LaAu2Sn2 (I4/mmm)

LaAu2Sn2 was built from LaAu2Ge2 (I4/mmm) by replacing Ge by Sn.

How was it computed?
We optimised the atoms and lattice with plane-wave r2SCAN in our DFT code, keeping the symmetry. We then ran RPA@r2SCAN (VASP) on the result. For comparison we relaxed it with the hybrid HSE06 (our DFT code) and PBEsol (our DFT code).

Computing times, on virtual CPUs of a shared AMD EPYC server
Method | k-points | One run
r2SCAN (our DFT code) | 9×9×9 | 60 s on 1 CPU
PBEsol (our DFT code) | 9×9×9 | 27 s on 1 CPU
MS2 (VASP) | 9×9×9 | not given
MS0 (VASP) | 9×9×9 | not given
HSE06 (our DFT code) | 7×7×7 | 51 s on 6 CPUs
HSEsol (our DFT code) | 7×7×7 | 50 s on 6 CPUs
RPA@r2SCAN (VASP) | n/a | not given
One run is the wall time to compute the 5-atom cell from scratch, at fixed geometry with those k-points, plus any analysis of its bands, orbitals and charges, which differs between methods. The RPA's time for a cell covers about twenty starts of its program, on the primitive cell and several k-meshes, which count as one run.

A machine-learned potential finds that this structure, once disturbed, distorts and gains at least 42 meV per atom. The RPA's numerical error is about 5 meV per atom in a crystal with a clear gap and 15 in one without, or at times three times that, so it doesn't resolve smaller differences. HSE06 tends to make a metal's bands too wide and its moments too large, so a GGA is often nearer to measurement. The density of states is a broadened average over interpolated bands, and can be 20% or more from the value at the Fermi level itself.

What does the calculation predict?
Formation energy (eV/atom): r2SCAN gives −0.618, HSE06 gives −0.636, PBEsol gives −0.602, RPA@r2SCAN gives −0.573
Volume per atom (Å³): r2SCAN gives 24.65, HSE06 gives 24.49, PBEsol gives 23.94
Density of states at E_F (states/eV per atom): r2SCAN gives 0.32, HSE06 gives 0.23, PBEsol gives 0.32
Highest phonon at Γ (cm⁻¹): r2SCAN gives 194, HSE06 gives 197, PBEsol gives 202

It has no band gap in r2SCAN, and the states at the Fermi level are mainly Sn p and La d. It has none in HSE06 or HSEsol either.

What is known of its stability?
At 0 K, r2SCAN finds it unstable, with imaginary vibration at the zone centre (down to 42i cm⁻¹).

Where are the atoms?
The crystal is tetragonal, I4/mmm (No. 139), with a = 4.707 Å, c = 11.123 Å. Its sites are Sn 4e (0, 0, 0.3748); La 2a (0, 0, 0); Au 4d (0, 1/2, 1/4).